Crystal record: NdNi5Sn (P63/mmc)

The starting structure is Materials Project mp-1192615.

Method
VASP relaxed the atoms and the lattice in PBE, with PBE PAW potentials (Ni_pv, Sn_d, Nd_3), a 520 eV cutoff, Gaussian smearing of 0.1 eV and 6×6×2 k-points along the computed cell's own vectors. The spins are collinear and spin–orbit coupling is left out, so no moment has an orbital part. An atom's moment is the part within a sphere round it, so the atoms' moments needn't add up to the cell's.

Computing times, on virtual CPUs of a shared server
Method | k-points | Work | Runs | Total CPU time
PBE (VASP) | 6×6×2 | 1 cell of 28 atoms, relaxed | 2 | 6.6 h
A total includes any relaxation, mostly from another method's geometry, and further runs for band edges, spin states, other properties or references, whose cells and meshes can differ.

The 4f electrons of Nd are frozen in the core, as in Nd³⁺, so no computed moment includes theirs. By Hund's rules the free ion has 3.27 μB, from spin and orbit together, and a crystal's field can lower that. The PBE formation energy is against the pure elements, each relaxed by the same method, and has no fitted corrections. In a test on known compounds, such values lay typically 0.05 eV per atom from measured enthalpies, and over 0.18 in one case of ten. It doesn't show whether the crystal is stable against other compounds.

Results
Net spin moment of the 28-atom cell, without the 4f electrons of Nd: PBE gives 0.39 μB
Formation energy: PBE gives −0.332 eV/atom
Volume: PBE gives 14.73 Å³ per atom

In PBE the state given has no atom with a moment of 0.1 μB or more, and no gap or one of under 0.1 eV. Its spins started with sizes of 1.5 μB on Ni. The crystal was relaxed from a start with parallel spins. No antiparallel start was tried, and one might keep its moments. The relaxation kept the symmetry of the atoms and their starting spins. Any distortions of under 0.02 Å were then averaged out.

Structure
The crystal is hexagonal, P63/mmc (No. 194), with a = 4.917 Å, c = 19.704 Å. These and the sites are of the conventional cell, and the computed one has 28 atoms.

Element | Site | Position | Spin moment in PBE, without the 4f electrons of Nd (μB)
Ni | 2b | 0, 0, 1/4 | 0.04
Ni | 2d | 2/3, 1/3, 1/4 | 0.04
Ni | 4f | 2/3, 1/3, 0.0435 | 0.01
Ni | 12k | 0.3322, 0.1661, 0.1463 | 0.02
Sn | 4f | 1/3, 2/3, 0.0875 | 0.00
Nd | 2c | 1/3, 2/3, 1/4 | 0.00
Nd | 2a | 0, 0, 0 | 0.00

Experiment
The measured lattice constant a is 4.9111 Å at 15 K (Penc et al., 2014; one of 2 reports), while PBE gives 4.917 Å. The measured lattice constant c is 19.7524 Å at 2 K (Penc et al., 2014; one of 2 reports), while PBE gives 19.704 Å.